Relaxed structures: SnGeTe3

Films of SnGeTe3 with (010) faces were cut to different thicknesses. Each has the bulk's composition, and bare surfaces. Indices refer to the conventional cell of the ordered crystal (Ima2). The in-plane lattice was held at the bulk's, and all atoms relaxed.

The (010) surface of SnGeTe3 (Ima2), 6.3 Å film, relaxed in PBEsol (our DFT code):
10
Lattice="11.8702 0 0 0 4.1779 0 0 0 16.939" pbc="T T F"
Te 2.512 3.133 6.408
Te 9.391 3.133 6.384
Te 5.921 1.044 7.527
Sn 0.01 3.133 7.488
Ge 2.976 1.044 8.482
Ge 8.911 1.044 8.457
Te 11.856 1.044 9.412
Sn 5.945 3.133 9.451
Te 8.447 3.133 10.531
Te 3.456 3.133 10.555

The (010) surface of SnGeTe3 (Ima2), 6.3 Å film, relaxed in LDA (CP2K):
10
Lattice="11.809 0 0 0 4.1574 0 0 0 16.939" pbc="T T F"
Te 2.485 3.118 6.413
Te 9.352 3.118 6.395
Te 5.897 1.039 7.542
Sn 0.01 3.118 7.492
Ge 2.958 1.039 8.48
Ge 8.863 1.039 8.459
Te 11.802 1.039 9.397
Sn 5.914 3.118 9.447
Te 3.448 3.118 10.544
Te 8.389 3.118 10.526

The (010) surface of SnGeTe3 (Ima2), 12.6 Å film, relaxed in PBEsol (our DFT code):
20
Lattice="11.8702 0 0 0 4.1779 0 0 0 23.231" pbc="T T F"
Sn 0.018 3.133 6.556
Te 8.775 3.133 6.723
Te 3.198 3.133 6.759
Ge 2.774 1.044 8.457
Te 5.955 1.044 8.456
Ge 8.704 1.044 8.461
Te 0.014 1.044 8.6
Sn 6.009 3.133 10.445
Te 2.949 3.133 10.556
Te 9.159 3.133 10.575
Te 2.949 1.044 12.675
Te 9.159 1.044 12.656
Sn 6.009 1.044 12.786
Te 0.014 3.133 14.631
Ge 2.774 3.133 14.774
Te 5.955 3.133 14.775
Ge 8.704 3.133 14.77
Te 3.198 1.044 16.472
Te 8.775 1.044 16.508
Sn 0.018 1.044 16.675

The (010) surface of SnGeTe3 (Ima2), 12.6 Å film, relaxed in LDA (CP2K):
20
Lattice="11.809 0 0 0 4.1574 0 0 0 23.231" pbc="T T F"
Sn 0.005 3.118 6.609
Te 3.174 3.118 6.748
Te 8.723 3.118 6.709
Ge 2.751 1.039 8.446
Ge 8.65 1.039 8.446
Te 5.932 1.039 8.488
Te 0.018 1.039 8.636
Te 2.953 3.118 10.546
Sn 5.99 3.118 10.464
Te 9.113 3.118 10.561
Te 2.953 1.039 12.685
Te 9.113 1.039 12.67
Sn 5.99 1.039 12.767
Te 0.018 3.118 14.595
Te 5.932 3.118 14.743
Ge 2.751 3.118 14.785
Ge 8.65 3.118 14.785
Te 3.174 1.039 16.483
Te 8.723 1.039 16.522
Sn 0.005 1.039 16.622

The (010) surface of SnGeTe3 (Ima2), 18.9 Å film, relaxed in PBEsol (our DFT code):
30
Lattice="11.8702 0 0 0 4.1779 0 0 0 29.5231" pbc="T T F"
Te 2.621 3.133 6.506
Te 9.239 3.133 6.557
Sn 0.014 3.133 7.508
Te 5.985 1.044 8.111
Ge 2.937 1.044 8.486
Ge 8.922 1.044 8.504
Te 0.048 1.044 9.409
Sn 5.97 3.133 10.173
Te 2.976 3.133 10.54
Te 8.995 3.133 10.577
Sn 5.952 1.044 12.652
Te 2.86 1.044 12.885
Te 9.084 1.044 12.871
Te 5.943 3.133 14.674
Ge 8.69 3.133 14.746
Te 0.007 3.133 14.849
Ge 2.755 3.133 14.778
Te 8.796 1.044 16.638
Te 3.149 1.044 16.652
Sn 0.017 1.044 16.871
Te 3.059 3.133 18.946
Te 8.911 3.133 18.983
Sn 0.035 3.133 19.351
Te 5.983 1.044 20.114
Ge 2.986 1.044 21.019
Ge 8.872 1.044 21.037
Te 0.05 1.044 21.412
Sn 5.949 3.133 22.016
Te 3.304 3.133 22.966
Te 8.556 3.133 23.018

The (010) surface of SnGeTe3 (Ima2), 18.9 Å film, relaxed in LDA (CP2K):
30
Lattice="11.809 0 0 0 4.1574 0 0 0 29.5231" pbc="T T F"
Te 2.597 3.118 6.499
Te 9.198 3.118 6.558
Sn 0.012 3.118 7.507
Te 5.951 1.039 8.173
Ge 2.927 1.039 8.475
Ge 8.877 1.039 8.5
Te 0.047 1.039 9.387
Sn 5.937 3.118 10.221
Te 2.963 3.118 10.526
Te 8.942 3.118 10.568
Sn 5.926 1.039 12.671
Te 2.853 1.039 12.882
Te 9.039 1.039 12.875
Te 5.916 3.118 14.677
Ge 8.638 3.118 14.75
Te 0.012 3.118 14.846
Ge 2.734 3.118 14.774
Te 3.135 1.039 16.648
Te 8.757 1.039 16.642
Sn 0.022 1.039 16.852
Te 3.037 3.118 18.955
Te 8.867 3.118 18.997
Sn 0.032 3.118 19.302
Te 5.951 1.039 20.136
Ge 2.972 1.039 21.023
Ge 8.831 1.039 21.048
Te 0.046 1.039 21.35
Sn 5.916 3.118 22.016
Te 3.294 3.118 22.965
Te 8.501 3.118 23.024
